Relaxed structures: SrAuAg

In SrAuAg, a fraction x of the Ag atoms was replaced by In. Every composition used one cell of 12 atoms with 4 of these sites, and the atoms and the lattice relaxed.

SrAuAg (P-1), relaxed in PBEsol (our DFT code):
{"group": "P-1", "cell": {"a": 4.722, "b": 5.959, "c": 6.078, "alpha": 85.43, "beta": 67.18, "gamma": 66.8}, "sites": [["Ag", "2i", 0.4384, 0.2229, 0.9015], ["Au", "2i", 0.0436, 0.6199, 0.2907], ["Sr", "2i", 0.2525, 0.7921, 0.7027]]}

SrAuAg (P-1), relaxed in r2SCAN (our DFT code):
{"group": "P-1", "cell": {"a": 4.764, "b": 6.039, "c": 6.161, "alpha": 77.19, "beta": 67.29, "gamma": 66.85}, "sites": [["Ag", "2i", 0.3401, 0.22, 0.1008], ["Au", "2i", 0.333, 0.6243, 0.7072], ["Sr", "2i", 0.0425, 0.2104, 0.7046]]}

SrAuAg (P-1), relaxed in HISS (our DFT code):
{"group": "P-1", "cell": {"a": 4.807, "b": 6.096, "c": 6.227, "alpha": 85.07, "beta": 67.31, "gamma": 66.83}, "sites": [["Ag", "2i", 0.4393, 0.2231, 0.8996], ["Au", "2i", 0.04, 0.6235, 0.2945], ["Sr", "2i", 0.253, 0.7894, 0.7047]]}

SrAuAg (P-1), relaxed in HSE06 (our DFT code):
{"group": "P-1", "cell": {"a": 4.804, "b": 6.092, "c": 6.22, "alpha": 85.15, "beta": 67.29, "gamma": 66.85}, "sites": [["Ag", "2i", 0.4407, 0.2216, 0.8983], ["Au", "2i", 0.0396, 0.624, 0.2945], ["Sr", "2i", 0.2529, 0.7892, 0.7051]]}

SrAuAg (P-1), relaxed in AM05 (SIESTA):
{"group": "P-1", "cell": {"a": 4.719, "b": 5.946, "c": 6.083, "alpha": 85.52, "beta": 67.25, "gamma": 66.76}, "sites": [["Ag", "2i", 0.4352, 0.2261, 0.905], ["Au", "2i", 0.0434, 0.6205, 0.2906], ["Sr", "2i", 0.2527, 0.7937, 0.7008]]}

Sr4Au4InAg3 (P1), relaxed in r2SCAN (our DFT code):
12
Lattice="5.5391 -2.3797 -0.0569 0.5083 2.3917 5.7576 -5.0483 -4.7879 5.8131" pbc="T T T"
Sr 4.543 -2.282 1.661
Sr 1.455 -2.426 3.964
Au -1.749 -2.344 4.095
Au 3.808 -0.019 4.063
Ag -0.806 -4.766 5.165
In -0.838 -0.007 5.26
Ag 1.797 -4.757 6.314
Ag 1.785 -0.024 6.279
Au 2.826 -2.392 7.395
Au -2.829 -4.793 7.492
Sr -0.487 -2.488 7.536
Sr -3.51 -2.358 9.859

Sr2Au2InAg (P1), relaxed in PBEsol (our DFT code):
12
Lattice="5.4231 -2.341 0.0326 0.5794 2.3398 5.9046 -4.8405 -4.6756 5.8708" pbc="T T T"
Sr 4.511 -2.342 1.867
Au -1.728 -2.338 4.142
Sr 1.456 -2.339 4.075
Au 3.693 0 4.175
Ag -0.719 -4.678 5.355
Ag -0.721 0 5.356
In 1.967 -4.677 6.448
In 1.966 0.001 6.448
Au -2.578 -4.676 7.631
Sr -0.331 -2.339 7.739
Au 2.843 -2.339 7.664
Sr -3.386 -2.336 9.947

Sr2Au2InAg (P1), relaxed in r2SCAN (our DFT code):
12
Lattice="5.4967 -2.3464 0.0385 0.5937 2.3471 6.0285 -4.8994 -4.684 5.9855" pbc="T T T"
Sr 4.568 -2.347 1.906
Au -1.751 -2.339 4.223
Sr 1.479 -2.341 4.157
Au 3.744 0.003 4.264
Ag -0.709 -4.685 5.46
Ag -0.711 0.003 5.462
In 2.017 -4.687 6.581
In 2.015 0.002 6.583
Au -2.623 -4.686 7.8
Au 2.872 -2.344 7.84
Sr -0.333 -2.342 7.894
Sr -3.422 -2.337 10.145

Sr2Au2InAg (P1), relaxed in HISS (our DFT code):
12
Lattice="5.5219 -2.3589 0.0342 0.5922 2.3614 6.0841 -4.9282 -4.7119 6.0447" pbc="T T T"
Sr 4.598 -2.36 1.917
Sr 1.478 -2.354 4.193
Au -1.79 -2.35 4.258
Au 3.731 0.007 4.295
Ag -0.731 -4.714 5.525
Ag -0.732 0.003 5.527
In 2.046 -4.714 6.64
In 2.045 0.002 6.643
Au -2.634 -4.714 7.87
Au 2.887 -2.357 7.906
Sr -0.331 -2.356 7.964
Sr -3.451 -2.349 10.24

Sr2Au2InAg (P1), relaxed in HSE06 (our DFT code):
12
Lattice="5.5255 -2.3545 0.0479 0.6069 2.3558 6.1003 -4.9162 -4.7022 6.048" pbc="T T T"
Sr 4.605 -2.356 1.937
Sr 1.487 -2.349 4.206
Au -1.772 -2.346 4.257
Au 3.752 0.006 4.307
Ag -0.72 -4.704 5.534
Ag -0.721 0.002 5.536
In 2.06 -4.704 6.659
In 2.059 0.002 6.661
Au -2.616 -4.705 7.894
Au 2.908 -2.353 7.944
Sr -0.313 -2.352 7.987
Sr -3.43 -2.345 10.256

Sr2Au2InAg (P1), relaxed in AM05 (SIESTA):
12
Lattice="5.4189 -2.3273 0.0587 0.6069 2.3256 5.9431 -4.8107 -4.6533 5.886" pbc="T T T"
Sr 4.523 -2.329 1.9
Au -1.69 -2.325 4.137
Sr 1.468 -2.326 4.107
Au 3.728 0.001 4.195
Ag -0.726 -4.654 5.402
Ag -0.727 -0.001 5.401
In 2.005 -4.654 6.488
In 2.004 -0.001 6.487
Au -2.541 -4.654 7.687
Au 2.878 -2.328 7.745
Sr -0.289 -2.33 7.786
Sr -3.343 -2.327 9.992

Sr4Au4In3Ag (P1), relaxed in r2SCAN (our DFT code):
12
Lattice="5.5035 -2.3289 0.088 0.6478 2.3339 6.1977 -4.8522 -4.6452 6.0986" pbc="T T T"
Sr 4.613 -2.377 2.067
Au -1.718 -2.344 4.283
Sr 1.544 -2.3 4.282
Au 3.786 0.02 4.384
In -0.83 -4.653 5.604
Ag -0.681 0.015 5.587
In 2.127 -4.655 6.784
In 2.107 0.018 6.774
Au -2.502 -4.655 8.005
Sr -0.233 -2.259 8.108
Au 2.953 -2.306 8.097
Sr -3.371 -2.344 10.331

SrAuIn (P-1), relaxed in PBEsol (our DFT code):
{"group": "P-1", "cell": {"a": 4.672, "b": 5.911, "c": 6.608, "alpha": 75.75, "beta": 69.43, "gamma": 66.81}, "sites": [["Au", "2i", 0.3478, 0.6046, 0.6979], ["In", "2i", 0.3242, 0.259, 0.0924], ["Sr", "2i", 0.0632, 0.1934, 0.6801]]}

SrAuIn (P-1), relaxed in r2SCAN (our DFT code):
{"group": "P-1", "cell": {"a": 4.719, "b": 5.976, "c": 6.685, "alpha": 75.94, "beta": 69.46, "gamma": 66.78}, "sites": [["Au", "2i", 0.3461, 0.605, 0.7003], ["In", "2i", 0.3234, 0.26, 0.0932], ["Sr", "2i", 0.0631, 0.1942, 0.6794]]}

SrAuIn (P-1), relaxed in HISS (our DFT code):
{"group": "P-1", "cell": {"a": 4.779, "b": 5.955, "c": 6.691, "alpha": 76.25, "beta": 69.19, "gamma": 66.41}, "sites": [["Au", "2i", 0.3464, 0.6023, 0.7034], ["In", "2i", 0.3227, 0.2595, 0.0947], ["Sr", "2i", 0.0627, 0.194, 0.6805]]}

SrAuIn (P-1), relaxed in HSE06 (our DFT code):
{"group": "P-1", "cell": {"a": 4.765, "b": 5.971, "c": 6.725, "alpha": 87.96, "beta": 69.45, "gamma": 66.48}, "sites": [["Au", "2i", 0.051, 0.6019, 0.2996], ["In", "2i", 0.4163, 0.2614, 0.9056], ["Sr", "2i", 0.256, 0.8072, 0.6801]]}

SrAuIn (P-1), relaxed in AM05 (SIESTA):
{"group": "P-1", "cell": {"a": 4.706, "b": 5.919, "c": 6.568, "alpha": 75.82, "beta": 69.11, "gamma": 66.66}, "sites": [["Au", "2i", 0.3465, 0.6075, 0.698], ["In", "2i", 0.3258, 0.2542, 0.0939], ["Sr", "2i", 0.0609, 0.1959, 0.6823]]}
